Relaxed structures: TiS3

In TiS3, one S atom in 24 (site 2 of 3) was replaced by Al or Ge. All runs used one cell of 32 atoms, in which the atoms and the lattice relaxed.

Al substituting for S (site 2 of 3) in TiS3 (P21/m), 1 in 24, spin-polarized, relaxed in r2SCAN+D3(BJ):
32
Lattice="-4.9593 6.7974 -0.2182 -4.9593 -6.7974 -0.2182 4.1776 0 8.8901" pbc="T T T"
S -7.883 0.847 1.091
S -2.9 0.923 1.112
S -2.9 4.175 1.112
S -4.953 -2.572 1.318
S -2.924 -2.547 1.309
S -4.935 0.804 1.362
S -4.935 4.294 1.362
S 0.006 0.873 1.537
Ti -3.958 -4.248 2.824
Ti -3.991 2.549 2.825
Ti -3.993 -0.981 2.887
Ti -3.993 6.079 2.887
S -6.535 -0.99 3.568
S -1.53 -4.248 3.795
S -1.576 -0.709 3.786
S -1.552 2.549 3.878
S -4.093 0.851 4.573
S -4.093 4.247 4.573
S -4.043 -2.593 4.654
S 0.917 0.893 4.872
Ti -6.563 0.684 5.207
Ti -1.603 -2.383 5.426
Ti -1.689 0.977 5.76
Ti -1.689 4.121 5.76
S -3.144 2.549 6.789
S -5.64 -0.822 6.9
S -2.706 -0.901 7.036
S -1.529 -4.248 7.095
S -0.68 -0.878 7.118
S 2.254 -0.798 7.254
S -0.479 2.549 7.3
Al 1.473 2.549 8.288

Al substituting for S (site 2 of 3) in TiS3 (P21/m), 1 in 24, spin-polarized, relaxed in rVV10:
32
Lattice="-5.0299 6.8883 -0.2414 -5.0299 -6.8883 -0.2414 4.2731 0 9.0152" pbc="T T T"
S -7.958 0.858 1.073
S -2.916 0.943 1.109
S -2.916 4.223 1.109
S -4.992 -2.608 1.313
S -2.928 -2.58 1.314
S -4.984 0.805 1.36
S -4.984 4.361 1.36
S 0.038 0.886 1.555
Ti -3.987 -4.305 2.836
Ti -4.032 2.583 2.84
Ti -4.021 -0.987 2.902
Ti -4.021 6.153 2.902
S -6.612 -1.004 3.581
S -1.537 -4.305 3.838
S -1.582 -0.718 3.822
S -1.555 2.583 3.922
S -4.138 0.86 4.611
S -4.138 4.306 4.611
S -4.086 -2.627 4.688
S 0.944 0.905 4.929
Ti -6.643 0.681 5.241
Ti -1.613 -2.403 5.483
Ti -1.7 0.994 5.829
Ti -1.7 4.172 5.829
S -3.172 2.583 6.88
S -5.72 -0.838 6.97
S -2.746 -0.908 7.112
S -1.52 -4.305 7.163
S -0.69 -0.885 7.211
S 2.284 -0.814 7.353
S -0.486 2.583 7.412
Al 1.522 2.583 8.362

Ge substituting for S (site 2 of 3) in TiS3 (P21/m), 1 in 24, spin-polarized, relaxed in r2SCAN+D3(BJ):
32
Lattice="-4.9724 6.7668 0.145 -4.9724 -6.7668 0.145 3.5515 0 8.7524" pbc="T T T"
S -0.516 0.883 1.478
S -5.489 -2.575 1.623
S -3.457 -2.535 1.63
S -5.503 0.832 1.71
S -3.478 0.832 1.696
S -5.503 4.244 1.71
S -3.478 4.243 1.696
S -8.429 0.844 1.775
Ti 0.539 -0.848 3.078
Ti -4.409 -4.229 3.184
Ti -4.434 -0.844 3.223
Ti -4.467 2.538 3.203
S -1.916 -0.758 3.946
S -1.95 -4.229 3.998
S -1.939 2.538 4.019
S -6.888 -0.933 4.091
S 0.591 0.88 4.862
S -4.382 -2.572 5.007
S -4.422 0.846 4.984
S -4.422 4.229 4.984
Ti -1.92 -2.363 5.633
Ti -6.893 0.672 5.778
Ti -1.965 0.901 5.818
Ti -1.965 4.174 5.818
S -1.224 -4.229 7.195
S -0.877 -0.835 7.238
S 2.075 -0.711 7.217
S -0.921 2.538 7.314
S -2.897 -0.981 7.362
S -5.849 -0.857 7.383
S -2.962 2.538 7.396
Ge -2.942 -4.229 8.625

Ge substituting for S (site 2 of 3) in TiS3 (P21/m), 1 in 24, spin-polarized, relaxed in rVV10:
32
Lattice="-5.0367 6.8516 0.1541 -5.0367 -6.8516 0.1541 3.5844 0 8.8563" pbc="T T T"
S -0.536 0.892 1.521
S -5.573 -2.605 1.675
S -3.508 -2.566 1.652
S -5.591 0.844 1.737
S -3.531 0.846 1.705
S -5.591 4.295 1.737
S -3.531 4.292 1.705
S -8.545 0.853 1.806
Ti 0.542 -0.867 3.109
Ti -4.469 -4.282 3.23
Ti -4.531 2.569 3.245
Ti -4.495 -0.846 3.263
S -1.944 -0.77 4.003
S -1.981 -4.282 4.054
S -1.968 2.569 4.079
S -6.981 -0.943 4.157
S 0.596 0.891 4.92
S -4.44 -2.604 5.074
S -4.481 0.854 5.052
S -4.481 4.285 5.052
Ti -1.951 -2.395 5.714
Ti -6.988 0.682 5.868
Ti -1.995 0.907 5.895
Ti -1.995 4.232 5.895
S -1.247 -4.282 7.281
S -0.886 -0.845 7.334
S 2.098 -0.717 7.318
S -0.924 2.569 7.394
S -2.938 -0.996 7.472
S -5.923 -0.868 7.488
S -3.002 2.569 7.498
Ge -3.034 -4.282 8.7
